Tetragonal ZrTiAg2Cu2In2 from first principles

This crystal was derived from ZrTiPd2Cu2In2 (P-4m2) by replacing Pd by Ag.

The DFT code relaxed the cell in r2SCAN, with the DFT code's soft PAW datasets, plane waves to 500 eV, Gaussian smearing of 0.1 eV. A copy was also relaxed with the hybrid HSE06 and PBEsol.

Computing times, on virtual CPUs of a shared AMD EPYC server
Method | k-points | One run
r2SCAN | 8×8×6 | 1.8 min on 1 CPU
PBEsol | 8×8×6 | 63 s on 1 CPU
r2SCAN+SOC | 8×8×6 | 1.8 min on 2 CPUs
HSE06 | 7×7×5 | 67 s on 6 CPUs
HSE03+SOC | 7×7×5 | 3 min on 16 CPUs
PBEsol+DMFT (w2dynamics) | 8×8×6 | not given
One run is the wall time to compute the 8-atom cell from scratch, at fixed geometry with those k-points, plus any analysis of its bands, orbitals and charges, which differs between methods. DMFT's k-points and times are for primitive cells, which can have fewer atoms, and one run covers its bands and all the iterations of its loop.

The resistivity is only the part that phonons cause in a perfect, ordered crystal, by the Boltzmann equation with harmonic phonons and no thermal expansion. In tests, half of 74 compounds measured 1.1 to 2 times r2SCAN's value, or 1.2 to 2.1 times PBEsol's, in part from their defects. A quarter measured more, carbides often several times as much, and a few about a third less than was computed. The mean over directions is the inverse of the mean conductivity, and is near a polycrystal's value. HSE06 tends to make a metal's bands too wide and its moments too large, so a GGA is often nearer to measurement.

Method | Formation energy (eV/atom) | Volume per atom (Å³) | Resistivity from phonons at 300 K (mean over directions), in μΩ cm | Bulk modulus (GPa)
r2SCAN | −0.111 | 17.20 | 25.1 | n/a
HSE06 | −0.110 | 17.33 | n/a | n/a
PBEsol | −0.126 | 16.82 | 24.6 | 126

It has no band gap in r2SCAN. It has none in HSE06 or HSE03+SOC either. The machine-learned potential SevenNet-0 has no result, as it relaxes the crystal to another structure. Dynamical mean-field theory (PBEsol+DMFT in w2dynamics; U = 3.7 eV and J = 0.57 eV on Ti d) describes the paramagnet at 600 K. Such results depend on U and J. The paramagnet is a Fermi liquid. It has a mass enhancement of 1.2 and no large unscreened d moment.

At 0 K, r2SCAN finds no imaginary vibration in a supercell of 144 atoms.

The crystal is tetragonal (P-4m2). Its primitive cell in extended XYZ format, in Å:
8
Lattice="4.5752 0 0 0 4.5752 0 0 0 6.5723" pbc="T T T"
Ti 2.288 2.288 3.286
Cu 0 2.288 4.853
Cu 2.288 0 1.719
Zr 0 0 0
Ag 0 2.288 1.722
Ag 2.288 0 4.85
In 2.288 2.288 0
In 0 0 3.286